Relaxed structures: Ti2CrN3

In Ti2CrN3, one Ti atom in 8 was replaced by Mo or Sn. All runs used one cell of 24 atoms, in which the atoms and the lattice relaxed.

Mo substituting for Ti in Ti2CrN3 (P-3m1), 1 in 8, spin-polarized, relaxed in PBEsol (VASP):
{"group": "P3m1", "cell": {"a": 5.954, "c": 7.094}, "sites": [["Cr", "1b", "1/3", "2/3", 0.4984], ["Cr", "3d", 0.3336, 0.1668, 0.4983], ["Mo", "1a", 0, 0, 0.8481], ["N", "1a", 0, 0, 0.34], ["N", "1b", "1/3", "2/3", 0.9979], ["N", "1c", "2/3", "1/3", 0.6571], ["N", "3d", 0.0034, 0.5017, 0.3416], ["N", "3d", 0.1659, 0.3318, 0.6575], ["N", "3d", 0.3471, 0.1736, 0.0036], ["Ti", "1c", "2/3", "1/3", 0.1759], ["Ti", "3d", 0, 0.5, 0.8265], ["Ti", "3d", 0.1645, 0.3291, 0.1666]]}

Sn substituting for Ti in Ti2CrN3 (P-3m1), 1 in 8, spin-polarized, relaxed in PBEsol (VASP):
{"group": "P3m1", "cell": {"a": 6.015, "c": 7.103}, "sites": [["Cr", "1b", "1/3", "2/3", 0.4801], ["Cr", "3d", 0.3407, 0.1703, 0.4876], ["N", "1a", 0, 0, 0.3439], ["N", "1b", "1/3", "2/3", 0.0008], ["N", "1c", "2/3", "1/3", 0.6598], ["N", "3d", 0.1667, 0.3334, 0.6572], ["N", "3d", 0.3401, 0.1701, 0.005], ["N", "3d", 0.5002, 0.0004, 0.3461], ["Sn", "1a", 0, 0, 0.832], ["Ti", "1c", "2/3", "1/3", 0.1833], ["Ti", "3d", 0.0042, 0.5021, 0.8238], ["Ti", "3d", 0.1713, 0.3427, 0.1804]]}
